Computed properties of Pb3Ge2S2Se3 (R3m)

This crystal was modelled from Pb3Sn2S2Se3 (R3m; itself made from PbSe by substitution) by replacing Sn by Ge.

The DFT code relaxed the cell in r2SCAN, with the DFT code's soft PAW datasets, plane waves to 500 eV, Gaussian smearing of 0.02 eV. A copy was also relaxed with the hybrid HSE06 and PBEsol.

Computing times, on virtual CPUs of a shared AMD EPYC server
Method | k-points | One run
r2SCAN | 7×7×7 | 2.8 min on 1 CPU
PBEsol | 7×7×7 | 89 s on 1 CPU
r2SCAN+rVV10 | 7×7×7 | 82 s on 1 CPU
HSE06 | 4×4×4 | 2.3 min on 2 CPUs
LC-ωPBE | 4×4×4 | 3.5 min on 2 CPUs
One run is the wall time to compute the 10-atom cell from scratch, at fixed geometry with those k-points, plus any analysis of its bands, orbitals and charges, which differs between methods. Semilocal runs correct the energies, forces and stresses of HSE06 and LC-ωPBE for a coarse k-mesh, and a single run's time leaves them out.

A machine-learned potential finds that this structure, once disturbed, distorts and gains at least 6 meV per atom. Spin-orbit coupling is left out of the properties listed below, though the crystal holds Pb. The formation energy's elemental references include the S8 molecule. The HSE06 k-mesh is coarse, which can put its gap about 0.05 eV off.

Property | Method and value
Band gap (eV) | r2SCAN gives 0.70, HSE06 gives 0.83, PBEsol gives 0.13
Formation energy (eV/atom) | r2SCAN gives −0.447, HSE06 gives −0.390, PBEsol gives −0.410
Volume per atom (Å³) | r2SCAN gives 25.89, HSE06 gives 25.73, PBEsol gives 24.50
Harmonic-mean electron mass (m_e) | r2SCAN gives 0.223, HSE06 gives 0.201

In r2SCAN the gap is direct; the valence edge is mainly Se p and S p; the conduction edge is mainly Pb p and Ge p. LC-ωPBE typically makes a semiconductor's gap 4.5 eV too wide. The hybrid LC-ωPBE in a DFT program disagrees on the band gap, giving 4.49 eV.

The polar vibrations of monochalcogenides of Ge, Sn or Pb are sensitive to the pseudopotential, the basis and, with a narrow gap or none, the k-mesh. Under one functional, two programs can differ on them by tens of cm⁻¹, and even on whether the cell is stable, so a difference between methods needn't come from the functional. At 0 K, r2SCAN finds no imaginary vibration at the zone centre, though PBEsol finds a vibration that is very soft or unstable.

The crystal is trigonal (R3m). Its primitive cell in extended XYZ format, in Å:
10
Lattice="0.5002 -3.5388 -2.0634 -0.5002 3.5388 -2.0634 17.2151 3.6367 2.0634" pbc="T T T"
S 8.847 0.048 -2.063
S 1.732 1.448 -2.063
Se 15.536 2.196 0
Se 12.224 2.931 -2.063
Se 5.615 0.794 0
Ge 13.386 4.299 0
Ge 6.78 2.162 -2.063
Pb 17.041 3.612 -2.063
Pb 10.191 1.441 0
Pb 3.58 -0.697 -2.063